Orthorhombic Ti2MnFePt4 from first principles

Ti2MnFePt4 was derived from TiFePt2 (I4/mmm) by replacing 50% of the Fe by Mn in an ordered pattern.

r2SCAN: meta-GGA DFT, gave the structure
HSE06: hybrid DFT, relaxed for itself
PBEsol: plane-wave DFT, relaxed for itself

Computing times, on virtual CPUs of a shared AMD EPYC server
Method | k-points | One run
r2SCAN | 9×9×7 | 3.2 min on 1 CPU
PBEsol | 9×9×7 | 2 min on 1 CPU
r2SCAN+rVV10 | 9×9×7 | 70 s on 2 CPUs
HSE06 | 7×7×6 | 82 s on 12 CPUs
HISS | 7×7×6 | 82 s on 12 CPUs
PBEsol+DMFT (w2dynamics) | 8×8×6 | not given
One run is the wall time to compute the 8-atom cell from scratch, at fixed geometry with those k-points, plus any analysis of its bands, orbitals and charges, which differs between methods. DMFT's k-points and times are for primitive cells, which can have fewer atoms, and one run covers its bands and all the iterations of its loop.

r2SCAN tends to overstate a metal's moments. The formation energy's elemental references include antiferromagnetic fcc Mn. HSE06 tends to make a metal's bands too wide and its moments too large, so a GGA is often nearer to measurement. Bulk Ti2MnFePt4 was computed with parallel spins. At its relaxed geometry under PBEsol, one antiparallel start ends about 25 meV per magnetic atom higher, and no other order was tried. That test may not hold for r2SCAN, which finds much larger moments.

The crystal is orthorhombic (Cmmm). Its primitive cell in extended XYZ format, in Å:
8
Lattice="1.9689 1.9689 -3.7916 1.9689 1.9689 3.7916 3.9374 -3.9374 0" pbc="T T T"
Ti 0 0 0
Ti 3.938 0 0
Mn 1.969 1.969 0
Fe 1.969 -1.969 0
Pt 3.932 -1.963 1.896
Pt 1.974 -0.005 -1.896
Pt 1.974 -0.005 1.896
Pt 3.932 -1.963 -1.896

Formation energy (eV/atom): r2SCAN gives −0.824, HSE06 gives −0.930, PBEsol gives −0.702
Spin moment per atom (μB): r2SCAN gives 0.84, HSE06 gives 0.98, PBEsol gives 0.69
Volume per atom (Å³): r2SCAN gives 14.70, HSE06 gives 14.85, PBEsol gives 14.17
Bulk modulus (GPa): PBEsol gives 222

It has no band gap in r2SCAN. It has none in HSE06 or HISS either. The machine-learned potential PET-OMat-S disagrees on the bulk modulus, giving 114 GPa. Dynamical mean-field theory (PBEsol+DMFT in w2dynamics; U = 6.6 eV and J = 0.82 eV on Fe d; U = 6 eV and J = 0.76 eV on Mn d; U = 3.7 eV and J = 0.57 eV on Ti d) describes the paramagnet at 600 K. Such results depend on U and J. The paramagnet is a bad metal, in which d electrons of Mn and Fe scatter too strongly to form quasiparticles, so it has no mass enhancement. It has unscreened d moments of up to 3.5 μB.

At 0 K, r2SCAN finds no imaginary vibration at the zone centre. Its r2SCAN energy of mixing from TiFePt2 and TiMnPt2 in the I4/mmm structure is +6 meV/atom.